Crystal record: GaAl2PSb2 (Cm)

GaAl2PSb2 was built from GaAl2PAs2 (Cm; itself made from AlAs by substitution) by replacing As by Sb.

How was it computed?
The geometry is from PBEsol (VASP, 520 eV cutoff) under symmetry constraints. Single-point runs followed with the hybrid HSE06@PBE (GPAW). Values from the machine-learned potential PET-OMAD-S follow a separate relaxation.

Computing times, on virtual CPUs of a shared server
Method | k-points | One run
PBEsol (VASP) | 7×5×7 | not given
r2SCAN (VASP) | 7×5×7 | not given
HSE06@PBE (GPAW) | 4×3×4 | 3.2 min on 2 CPUs
PET-OMAD-S | n/a | under 1 s on 1 CPU
One run is the wall time to compute the 6-atom cell from scratch, at fixed geometry with those k-points, plus any analysis of its bands, orbitals and charges, which differs between methods.

The HSE06@PBE k-mesh misses a band edge, which was reached by a step of 0.16 eV along the PBEsol bands. The formation energy's elemental references include orthorhombic P. The thermal expansion is from quasi-harmonic theory to first order, for the perfect crystal. Against 85 measured crystals, PBEsol's mean coefficient was typically 8% off in insulators and 12% in metals, mostly too low, and one time in ten a quarter off or more. The phonons were computed in supercells, with k-meshes of their own. The learned potential's expansion is only a rough guide: typically 10% off PBEsol's, and at times a third or more.

Where are the atoms?
The crystal is monoclinic, Cm (No. 8), with a = 13.861 Å, b = 4.181 Å, c = 5.903 Å, β = 115.2°. Its sites are Al 2a (0.9861, 0, 0.005), 2a (0.3335, 0, 0.299); P 2a (0.8325, 0, 0.086); Ga 2a (0.6801, 0, 0.697); Sb 2a (0.4989, 0, 0.746), 2a (0.1688, 0, 0.419).

What does the calculation predict?
Method | Band gap (eV) | Formation energy (eV/atom) | Volume per atom (Å³) | Mean linear thermal expansion coefficient at 300 K (10⁻⁶/K)
PBEsol | 0.68 | −0.217 | 25.80 | 3.85
HSE06@PBE | 1.33 | n/a | n/a | n/a
PET-OMAD-S | n/a | −0.223 | 25.65 | 4.24

In PBEsol the gap is indirect; the valence edge is mainly Sb p.

What is known of its stability?
At 0 K, PBEsol finds no imaginary vibration at the zone centre.